Relaxed structures: Ca2LaNbO6

A uniaxial stress strained Ca2LaNbO6 along [001]. Positive strain is tensile. The atoms and the rest of the lattice relaxed, so that the only stress is the imposed one.

Ca2LaNbO6 (P21/c), -1% uniaxial strain along [001], relaxed in r2SCAN (VASP):
{"group": "P2_1/c", "cell": {"a": 5.649, "b": 6.017, "c": 9.857, "beta": 123.8}, "sites": [["Ca", "4e", 0.222, 0.551, 0.2333], ["La", "2a", 0, 0, 0], ["Nb", "2d", 0.5, 0, 0.5], ["O", "4e", 0.1619, 0.6665, 0.9564], ["O", "4e", 0.2506, 0.225, 0.914], ["O", "4e", 0.3997, 0.5766, 0.776]]}

Ca2LaNbO6 (P21/c), -1% uniaxial strain along [001], relaxed in PBEsol (VASP):
{"group": "P2_1/c", "cell": {"a": 5.612, "b": 5.986, "c": 9.795, "beta": 123.78}, "sites": [["Ca", "4e", 0.222, 0.5503, 0.2325], ["La", "2a", 0, 0, 0], ["Nb", "2d", 0.5, 0, 0.5], ["O", "4e", 0.1603, 0.6658, 0.9569], ["O", "4e", 0.2498, 0.2241, 0.9133], ["O", "4e", 0.3992, 0.5775, 0.7752]]}

Ca2LaNbO6 (P21/c), -0.5% uniaxial strain along [001], relaxed in r2SCAN (VASP):
{"group": "P2_1/c", "cell": {"a": 5.651, "b": 6.009, "c": 9.907, "beta": 123.97}, "sites": [["Ca", "4e", 0.2224, 0.5508, 0.2339], ["La", "2a", 0, 0, 0], ["Nb", "2d", 0.5, 0, 0.5], ["O", "4e", 0.1613, 0.667, 0.9556], ["O", "4e", 0.2507, 0.2246, 0.9143], ["O", "4e", 0.3997, 0.576, 0.7765]]}

Ca2LaNbO6 (P21/c), -0.5% uniaxial strain along [001], relaxed in PBEsol (VASP):
{"group": "P2_1/c", "cell": {"a": 5.613, "b": 5.977, "c": 9.845, "beta": 123.95}, "sites": [["Ca", "4e", 0.2224, 0.5502, 0.2331], ["La", "2a", 0, 0, 0], ["Nb", "2d", 0.5, 0, 0.5], ["O", "4e", 0.1598, 0.6662, 0.9561], ["O", "4e", 0.2499, 0.2237, 0.9137], ["O", "4e", 0.399, 0.5769, 0.7757]]}

Ca2LaNbO6 (P21/c), +0.5% uniaxial strain along [001], relaxed in r2SCAN (VASP):
{"group": "P2_1/c", "cell": {"a": 5.656, "b": 5.989, "c": 10.006, "beta": 124.31}, "sites": [["Ca", "4e", 0.2232, 0.5509, 0.2358], ["La", "2a", 0, 0, 0], ["Nb", "2d", 0.5, 0, 0.5], ["O", "4e", 0.16, 0.6684, 0.9532], ["O", "4e", 0.251, 0.2236, 0.9152], ["O", "4e", 0.4, 0.5743, 0.7774]]}

Ca2LaNbO6 (P21/c), +0.5% uniaxial strain along [001], relaxed in PBEsol (VASP):
{"group": "P2_1/c", "cell": {"a": 5.618, "b": 5.958, "c": 9.944, "beta": 124.29}, "sites": [["Ca", "4e", 0.2232, 0.5502, 0.2348], ["La", "2a", 0, 0, 0], ["Nb", "2d", 0.5, 0, 0.5], ["O", "4e", 0.1584, 0.6675, 0.9538], ["O", "4e", 0.2502, 0.2227, 0.9145], ["O", "4e", 0.3993, 0.5753, 0.7767]]}

Ca2LaNbO6 (P21/c), +1% uniaxial strain along [001], relaxed in r2SCAN (VASP):
{"group": "P2_1/c", "cell": {"a": 5.659, "b": 5.978, "c": 10.014, "beta": 124.15}, "sites": [["Ca", "4e", 0.2509, 0.5513, 0.2373], ["La", "2a", 0, 0, 0], ["Nb", "2d", 0.5, 0, 0.5], ["O", "4e", 0.1551, 0.573, 0.7779], ["O", "4e", 0.2569, 0.1696, 0.5489], ["O", "4e", 0.4193, 0.7232, 0.5841]]}

Ca2LaNbO6 (P21/c), +1% uniaxial strain along [001], relaxed in PBEsol (VASP):
{"group": "P2_1/c", "cell": {"a": 5.622, "b": 5.946, "c": 9.953, "beta": 124.15}, "sites": [["Ca", "4e", 0.249, 0.5504, 0.2364], ["La", "2a", 0, 0, 0], ["Nb", "2d", 0.5, 0, 0.5], ["O", "4e", 0.1544, 0.5739, 0.7771], ["O", "4e", 0.2541, 0.1687, 0.5483], ["O", "4e", 0.42, 0.7221, 0.5848]]}

Ca2LaNbO6 (P21/c), +1% uniaxial strain along [001], other dimensions held, relaxed in r2SCAN (VASP):
{"group": "P2_1/c", "cell": {"a": 5.671, "b": 5.999, "c": 10.046, "beta": 124.31}, "sites": [["Ca", "4e", 0.2485, 0.5503, 0.2359], ["La", "2a", 0, 0, 0], ["Nb", "2d", 0.5, 0, 0.5], ["O", "4e", 0.1561, 0.5736, 0.7778], ["O", "4e", 0.2544, 0.1688, 0.547], ["O", "4e", 0.4195, 0.724, 0.5843]]}

Ca2LaNbO6 (P21/c), +1% uniaxial strain along [001], other dimensions held, relaxed in PBEsol (VASP):
{"group": "P2_1/c", "cell": {"a": 5.633, "b": 5.968, "c": 9.982, "beta": 124.29}, "sites": [["Ca", "4e", 0.2467, 0.5496, 0.2349], ["La", "2a", 0, 0, 0], ["Nb", "2d", 0.5, 0, 0.5], ["O", "4e", 0.1553, 0.5745, 0.777], ["O", "4e", 0.2517, 0.168, 0.5464], ["O", "4e", 0.4201, 0.7229, 0.585]]}
